Relaxed structures: SnO2

Films of SnO2 with (0001) faces were cut to different thicknesses. Each has the bulk's composition, and bare surfaces. The in-plane lattice was held at the bulk's, and all atoms relaxed.

SnO2 (P3221), relaxed in PBE (VASP):
{"group": "P3_221", "cell": {"a": 5.466, "c": 6.381}, "sites": [["O", "6c", 0.0712, 0.6813, 0.584], ["Sn", "3a", 0, 0.4415, "1/3"]]}

SnO2 (P3221), relaxed in optB88-vdW (SIESTA):
{"group": "P3_221", "cell": {"a": 5.126, "c": 6.34}, "sites": [["O", "6c", 0.0116, 0.6559, 0.5929], ["Sn", "3a", 0, 0.4211, "1/3"]]}

The (0001) surface of SnO2 (P3221), 6.4 Å film, relaxed in PBE (VASP):
9
Lattice="5.465 0 0 -2.7325 4.7328 0 0 0 18.3089" pbc="T T F"
O 1.873 3.912 7.634
O 1.819 0.516 8.023
O -0.775 1.853 8.237
Sn 3.508 3.361 8.596
Sn 3.545 0 9.154
Sn 0.775 1.371 9.713
O 1.958 2.88 10.072
O -0.913 4.216 10.286
O 4.605 0.821 10.675

The (0001) surface of SnO2 (P3221), 6.4 Å film, relaxed in optB88-vdW (SIESTA) (doubtful: this method may have relaxed the cell to another structure than the given one):
9
Lattice="5.1254 0 0 -2.5627 4.4387 0 0 0 18.3089" pbc="T T F"
O 1.512 3.547 7.309
O 1.762 0.43 7.892
Sn 3.299 3.115 7.964
O -0.567 1.635 8.413
Sn 3.363 0 9.154
O 1.996 2.804 9.896
Sn 0.737 1.324 10.344
O -0.801 4.008 10.417
O 4.075 0.892 11

The (0001) surface of SnO2 (P3221), 8.5 Å film, relaxed in PBE (VASP):
12
Lattice="5.465 0 0 -2.7325 4.7328 0 0 0 20.4361" pbc="T T F"
O 1.077 3.069 7.161
O -1.512 4.118 7.947
Sn 2.758 2.567 8
O 3.886 1.049 8.43
Sn 0.262 4.026 8.81
O 1.679 2.807 9.788
O -0.538 4.682 10.649
Sn 1.847 1.786 11.626
O -0.119 1.891 12.006
Sn -0.87 3.628 12.436
O 2.655 3.368 12.489
O 2.269 0.601 13.275

The (0001) surface of SnO2 (P3221), 8.5 Å film, relaxed in optB88-vdW (SIESTA):
12
Lattice="5.1254 0 0 -2.5627 4.4387 0 0 0 20.4361" pbc="T T F"
O 0.938 2.88 7.042
Sn 2.708 2.407 7.729
O -1.393 4.132 7.822
O 3.923 1.064 8.524
Sn 0.283 3.79 8.88
O 1.749 2.591 9.687
O -0.556 4.22 10.749
Sn 1.701 1.65 11.556
O -0.32 1.573 11.912
O 2.243 3.273 12.615
Sn -0.876 3.297 12.707
O 2.162 0.628 13.394

The (0001) surface of SnO2 (P3221), 10.6 Å film, relaxed in PBE (VASP):
15
Lattice="5.465 0 0 -2.7325 4.7328 0 0 0 22.5634" pbc="T T F"
O 0.744 3.801 7.182
O 0.882 0.154 7.969
Sn 2.455 3.311 7.97
O 3.572 1.777 8.355
Sn 2.67 0.035 8.827
O 1.371 3.492 9.782
O 2.043 0.463 10.708
Sn 1.238 2.144 11.282
O -0.62 2.001 11.855
O 2.339 2.934 12.782
Sn -1.305 2.33 13.736
O -0.247 3.982 14.208
O -0.308 0.841 14.595
Sn 1.64 3.782 14.594
O 2.92 2.545 15.381

The (0001) surface of SnO2 (P3221), 10.6 Å film, relaxed in optB88-vdW (SIESTA):
15
Lattice="5.1254 0 0 -2.5627 4.4387 0 0 0 22.5634" pbc="T T F"
O 0.702 3.488 7.06
Sn 2.484 3.012 7.718
O 0.926 0.306 7.846
O 3.706 1.662 8.483
Sn 0.053 4.403 8.901
O 1.516 3.157 9.701
O 1.868 0.152 10.801
Sn 1.112 1.926 11.282
O -0.802 1.694 11.762
O 1.976 2.891 12.862
Sn 3.787 2.248 13.662
O -0.414 4.041 14.081
O -0.198 0.955 14.718
Sn 1.366 3.657 14.846
O 2.67 2.352 15.503
